Crystal record: Hf2Zr3O10 (R-3m)

The starting structure is that of ZrO2 (Fm-3m), with 2/5 of the Zr replaced by Hf in one ordered arrangement.

VASP relaxed the cell in PBEsol, with PBE PAW potentials (O, Zr_sv, Hf_pv), a 520 eV cutoff, Gaussian smearing of 0.02 eV. A copy was also relaxed with the machine-learned potential SevenNet-l3i5.

Computing times, on virtual CPUs of a shared server
Method | k-points | One run
PBEsol (VASP) | 8×8×8 | 2.7 min on 4 CPUs
TPSS (VASP) | 8×8×8 | 5.4 min on 8 CPUs
SevenNet-l3i5 | n/a | 1.7 s on 1 CPU
One run is the wall time to compute the 15-atom cell from scratch, at fixed geometry with those k-points, plus any analysis of its bands, orbitals and charges, which differs between methods.

A machine-learned potential finds that this structure, once disturbed, distorts and gains at least 10 meV per atom.

data_Hf2Zr3O10
_symmetry_space_group_name_H-M 'R-3m'
_symmetry_Int_Tables_number 166
_cell_length_a 3.57
_cell_length_b 3.57
_cell_length_c 43.721
_cell_angle_alpha 90
_cell_angle_beta 90
_cell_angle_gamma 120
loop_
_atom_site_label
_atom_site_fract_x
_atom_site_fract_y
_atom_site_fract_z
O1 0 0 0.3501
O2 0 0 0.0506
O3 0 0 0.2495
O4 0 0 0.4497
O5 0 0 0.1497
Zr1 0 0 0.2997
Zr2 0 0 0.5
Hf1 0 0 0.1001

Hf has 8 O at 2.17 to 2.18 Å; Zr has 8 O at 2.19 to 2.21 Å.

Band gap (eV): PBEsol gives 3.40
Formation energy (eV/atom): PBEsol gives −3.561, SevenNet-l3i5 gives −3.352
Volume per atom (Å³): PBEsol gives 10.72, SevenNet-l3i5 gives 11.19
Bulk modulus (GPa): SevenNet-l3i5 gives 238
Harmonic-mean electron mass (m_e): PBEsol gives 0.848
Harmonic-mean hole mass (m_e): PBEsol gives 0.70

In PBEsol the gap is indirect; the valence edge is mainly O p; the conduction edge is mainly Zr d.

At 0 K, SevenNet-l3i5 finds it unstable, with imaginary vibration in a supercell of 60 atoms (down to 205i cm⁻¹).